Relaxed structures: CuAlCl4

In CuAlCl4, one Al atom in 5 was replaced by Ti, Zn or Ge. All runs used one cell of 30 atoms, in which the atoms and the lattice relaxed.

CuAlCl4 (I-4), relaxed in PBEsol:
{"group": "I-4", "cell": {"a": 5.473, "c": 9.873}, "sites": [["Al", "2c", 0, 0.5, 0.25], ["Cl", "8g", 0.2275, 0.2665, 0.1268], ["Cu", "2a", 0, 0, 0]]}

CuAlCl4 (I-4), relaxed in r2SCAN0:
{"group": "I-4", "cell": {"a": 5.495, "c": 10.041}, "sites": [["Al", "2c", 0, 0.5, 0.25], ["Cl", "8g", 0.2271, 0.7276, 0.371], ["Cu", "2a", 0, 0, 0]]}

Ti substituting for Al in CuAlCl4 (I-4), 1 in 5, spin-polarized, relaxed in PBEsol:
{"group": "I-4", "cell": {"a": 12.245, "c": 9.981}, "sites": [["Al", "8g", 0.1012, 0.3026, 0.001], ["Cl", "8g", 0.0397, 0.6529, 0.8828], ["Cl", "8g", 0.0482, 0.1411, 0.6352], ["Cl", "8g", 0.0598, 0.6453, 0.375], ["Cl", "8g", 0.0599, 0.1618, 0.121], ["Cl", "8g", 0.239, 0.2605, 0.8762], ["Cu", "2c", 0, 0.5, 0.25], ["Cu", "8g", 0.0948, 0.7972, 0.7524], ["Ti", "2b", 0, 0, 0.5]]}

Ti substituting for Al in CuAlCl4 (I-4), 1 in 5, spin-polarized, relaxed in r2SCAN:
{"group": "I-4", "cell": {"a": 12.185, "c": 10.164}, "sites": [["Al", "8g", 0.1012, 0.8026, 0.7489], ["Cl", "8g", 0.0391, 0.1512, 0.8658], ["Cl", "8g", 0.05, 0.642, 0.1153], ["Cl", "8g", 0.0579, 0.6626, 0.6303], ["Cl", "8g", 0.0604, 0.147, 0.3735], ["Cl", "8g", 0.2386, 0.7587, 0.8717], ["Cu", "2b", 0, 0, 0.5], ["Cu", "8g", 0.0952, 0.297, 0.9973], ["Ti", "2c", 0, 0.5, 0.25]]}

Ti substituting for Al in CuAlCl4 (I-4), 1 in 5, spin-polarized, relaxed in r2SCAN0:
{"group": "I-4", "cell": {"a": 12.275, "c": 10.193}, "sites": [["Al", "8g", 0.1012, 0.3026, 0.9987], ["Cl", "8g", 0.037, 0.6509, 0.1147], ["Cl", "8g", 0.0485, 0.1405, 0.3656], ["Cl", "8g", 0.0579, 0.1643, 0.8812], ["Cl", "8g", 0.0623, 0.6468, 0.6232], ["Cl", "8g", 0.2369, 0.2589, 0.1204], ["Cu", "2d", 0, 0.5, 0.75], ["Cu", "8g", 0.0976, 0.7958, 0.2448], ["Ti", "2b", 0, 0, 0.5]]}

Ti substituting for Al in CuAlCl4 (I-4), 1 in 5, spin-polarized, relaxed in HSE06:
{"group": "I-4", "cell": {"a": 12.964, "c": 10.114}, "sites": [["Al", "8g", 0.1007, 0.3026, 0.0019], ["Cl", "8g", 0.0339, 0.6591, 0.8871], ["Cl", "8g", 0.0394, 0.1355, 0.635], ["Cl", "8g", 0.0668, 0.6385, 0.3757], ["Cl", "8g", 0.0669, 0.1686, 0.1199], ["Cl", "8g", 0.2307, 0.2675, 0.8774], ["Cu", "2c", 0, 0.5, 0.25], ["Cu", "8g", 0.0967, 0.7952, 0.7553], ["Ti", "2b", 0, 0, 0.5]]}

Zn substituting for Al in CuAlCl4 (I-4), 1 in 5, spin-polarized, relaxed in PBEsol:
{"group": "I-4", "cell": {"a": 12.577, "c": 9.563}, "sites": [["Al", "8g", 0.099, 0.2994, 0.0018], ["Cl", "8g", 0.04, 0.6577, 0.8817], ["Cl", "8g", 0.049, 0.1416, 0.6306], ["Cl", "8g", 0.0612, 0.163, 0.1289], ["Cl", "8g", 0.0637, 0.6425, 0.3739], ["Cl", "8g", 0.2335, 0.2585, 0.8716], ["Cu", "2c", 0, 0.5, 0.25], ["Cu", "8g", 0.0937, 0.7983, 0.7386], ["Zn", "2b", 0, 0, 0.5]]}

Zn substituting for Al in CuAlCl4 (I-4), 1 in 5, spin-polarized, relaxed in r2SCAN:
{"group": "I-4", "cell": {"a": 12.5, "c": 9.736}, "sites": [["Al", "8g", 0.0992, 0.2986, 0.0019], ["Cl", "8g", 0.0384, 0.6569, 0.8811], ["Cl", "8g", 0.0519, 0.1423, 0.6285], ["Cl", "8g", 0.0587, 0.1628, 0.1274], ["Cl", "8g", 0.0647, 0.6441, 0.3757], ["Cl", "8g", 0.2341, 0.2556, 0.875], ["Cu", "2c", 0, 0.5, 0.25], ["Cu", "8g", 0.0937, 0.7991, 0.7353], ["Zn", "2b", 0, 0, 0.5]]}

Zn substituting for Al in CuAlCl4 (I-4), 1 in 5, spin-polarized, relaxed in r2SCAN0:
{"group": "I-4", "cell": {"a": 12.694, "c": 9.598}, "sites": [["Al", "8g", 0.0982, 0.2974, 0.0017], ["Cl", "8g", 0.0369, 0.6611, 0.8791], ["Cl", "8g", 0.0525, 0.1402, 0.628], ["Cl", "8g", 0.0598, 0.1646, 0.1296], ["Cl", "8g", 0.0671, 0.642, 0.3784], ["Cl", "8g", 0.2311, 0.2551, 0.874], ["Cu", "2c", 0, 0.5, 0.25], ["Cu", "8g", 0.0943, 0.8005, 0.7256], ["Zn", "2b", 0, 0, 0.5]]}

Zn substituting for Al in CuAlCl4 (I-4), 1 in 5, spin-polarized, relaxed in HSE06 (doubtful: it relaxed to a cell whose proportions differ from the given one's by over 8%):
{"group": "I-4", "cell": {"a": 13.437, "c": 9.458}, "sites": [["Al", "8g", 0.0968, 0.2978, 0.0028], ["Cl", "8g", 0.0345, 0.6689, 0.8816], ["Cl", "8g", 0.0427, 0.1362, 0.6303], ["Cl", "8g", 0.0685, 0.1703, 0.1335], ["Cl", "8g", 0.0715, 0.6338, 0.3766], ["Cl", "8g", 0.2234, 0.2637, 0.8694], ["Cu", "2c", 0, 0.5, 0.25], ["Cu", "8g", 0.0953, 0.799, 0.7216], ["Zn", "2b", 0, 0, 0.5]]}

Ge substituting for Al in CuAlCl4 (I-4), 1 in 5, spin-polarized, relaxed in PBEsol (doubtful):
{"group": "I-4", "cell": {"a": 12.351, "c": 10.001}, "sites": [["Al", "8g", 0.1009, 0.3031, 0.0039], ["Cl", "8g", 0.0429, 0.6511, 0.8933], ["Cl", "8g", 0.0477, 0.1508, 0.6363], ["Cl", "8g", 0.0613, 0.6452, 0.3714], ["Cl", "8g", 0.0646, 0.1616, 0.1222], ["Cl", "8g", 0.2339, 0.2643, 0.8726], ["Cu", "2c", 0, 0.5, 0.25], ["Cu", "8g", 0.0898, 0.7904, 0.7571], ["Ge", "2b", 0, 0, 0.5]]}

Ge substituting for Al in CuAlCl4 (I-4), 1 in 5, spin-polarized, relaxed in r2SCAN:
{"group": "I-4", "cell": {"a": 12.261, "c": 10.178}, "sites": [["Al", "8g", 0.1019, 0.803, 0.746], ["Cl", "8g", 0.0408, 0.1493, 0.8572], ["Cl", "8g", 0.0504, 0.6508, 0.1151], ["Cl", "8g", 0.0616, 0.1476, 0.3773], ["Cl", "8g", 0.0622, 0.662, 0.6293], ["Cl", "8g", 0.2356, 0.7625, 0.8742], ["Cu", "2b", 0, 0, 0.5], ["Cu", "8g", 0.0889, 0.2907, 0.9935], ["Ge", "2c", 0, 0.5, 0.25]]}

Ge substituting for Al in CuAlCl4 (I-4), 1 in 5, spin-polarized, relaxed in r2SCAN0:
{"group": "I-4", "cell": {"a": 12.323, "c": 10.126}, "sites": [["Al", "8g", 0.1007, 0.6983, 0.4974], ["Cl", "8g", 0.0378, 0.3489, 0.6125], ["Cl", "8g", 0.0487, 0.8538, 0.8698], ["Cl", "8g", 0.0585, 0.8366, 0.3797], ["Cl", "8g", 0.0639, 0.3532, 0.1249], ["Cl", "8g", 0.2348, 0.7412, 0.6219], ["Cu", "2c", 0, 0.5, 0.25], ["Cu", "8g", 0.0961, 0.2057, 0.7458], ["Ge", "2a", 0, 0, 0]]}

Ge substituting for Al in CuAlCl4 (I-4), 1 in 5, spin-polarized, relaxed in HSE06:
{"group": "I-4", "cell": {"a": 13.018, "c": 10.067}, "sites": [["Al", "8g", 0.1003, 0.302, 0.0034], ["Cl", "8g", 0.035, 0.6593, 0.8904], ["Cl", "8g", 0.0392, 0.1423, 0.631], ["Cl", "8g", 0.0679, 0.1682, 0.1218], ["Cl", "8g", 0.0679, 0.6384, 0.3741], ["Cl", "8g", 0.2284, 0.2676, 0.8758], ["Cu", "2c", 0, 0.5, 0.25], ["Cu", "8g", 0.095, 0.7933, 0.7552], ["Ge", "2b", 0, 0, 0.5]]}
